Relaxed structures: MnCO3

In MnCO3, every Mn atom was replaced by Mg or Cd. Each began in the structure of MnCO3, and the atoms and the lattice relaxed within its symmetry.

CdCO3 (R-3c), held on the lattice of MnCO3, relaxed in r2SCAN (VASP):
{"group": "R-3c", "cell": {"a": 4.774, "c": 15.516}, "sites": [["C", "6a", 0, 0, 0.25], ["Cd", "6b", 0, 0, 0], ["O", "18e", 0, 0.2672, 0.75]]}
